Relaxed structures: Ta2IrGe2

In Ta2IrGe2, every Ta atom was replaced by Nb or Hf. Each began in the structure of Ta2IrGe2, and the atoms and the lattice relaxed within its symmetry.

Ta2IrGe2 (P4/mbm), relaxed in BEEF-vdW (VASP):
{"group": "P4/mbm", "cell": {"a": 6.279, "c": 4.145}, "sites": [["Ge", "4h", 0.1379, 0.3621, 0.5], ["Ir", "2b", 0, 0, 0.5], ["Ta", "4g", 0.1624, 0.6624, 0]]}

Nb2IrGe2 (P4/mbm), relaxed in PBEsol (GPAW):
{"group": "P4/mbm", "cell": {"a": 6.241, "c": 4.067}, "sites": [["Ge", "4h", 0.1385, 0.3615, 0.5], ["Ir", "2b", 0, 0, 0.5], ["Nb", "4g", 0.1642, 0.6642, 0]]}

Nb2IrGe2 (P4/mbm), relaxed in BEEF-vdW (VASP):
{"group": "P4/mbm", "cell": {"a": 6.307, "c": 4.13}, "sites": [["Ge", "4h", 0.1384, 0.3616, 0.5], ["Ir", "2b", 0, 0, 0.5], ["Nb", "4g", 0.1633, 0.6633, 0]]}

Hf2IrGe2 (P4/mbm), relaxed in PBEsol (GPAW):
{"group": "P4/mbm", "cell": {"a": 6.365, "c": 4.165}, "sites": [["Ge", "4h", 0.1379, 0.3621, 0.5], ["Hf", "4g", 0.1684, 0.6684, 0], ["Ir", "2b", 0, 0, 0.5]]}

Hf2IrGe2 (P4/mbm), relaxed in BEEF-vdW (VASP):
{"group": "P4/mbm", "cell": {"a": 6.443, "c": 4.191}, "sites": [["Ge", "4h", 0.1374, 0.3626, 0.5], ["Hf", "4g", 0.1686, 0.6686, 0], ["Ir", "2b", 0, 0, 0.5]]}

Hf2IrGe2 (P4/mbm), held on the lattice of Ta2IrGe2, relaxed in r2SCAN (VASP):
{"group": "P4/mbm", "cell": {"a": 6.215, "c": 4.151}, "sites": [["Ge", "4h", 0.1361, 0.3639, 0.5], ["Hf", "4g", 0.1695, 0.6695, 0], ["Ir", "2b", 0, 0, 0.5]]}

Hf2IrGe2 (P4/mbm), held on the lattice of Ta2IrGe2, relaxed in PBEsol (GPAW):
{"group": "P4/mbm", "cell": {"a": 6.211, "c": 4.103}, "sites": [["Ge", "4h", 0.1368, 0.3632, 0.5], ["Hf", "4g", 0.1692, 0.6692, 0], ["Ir", "2b", 0, 0, 0.5]]}

Hf2IrGe2 (P4/mbm), held on the lattice of Ta2IrGe2, relaxed in BEEF-vdW (VASP):
{"group": "P4/mbm", "cell": {"a": 6.279, "c": 4.145}, "sites": [["Ge", "4h", 0.1363, 0.3637, 0.5], ["Hf", "4g", 0.1694, 0.6694, 0], ["Ir", "2b", 0, 0, 0.5]]}
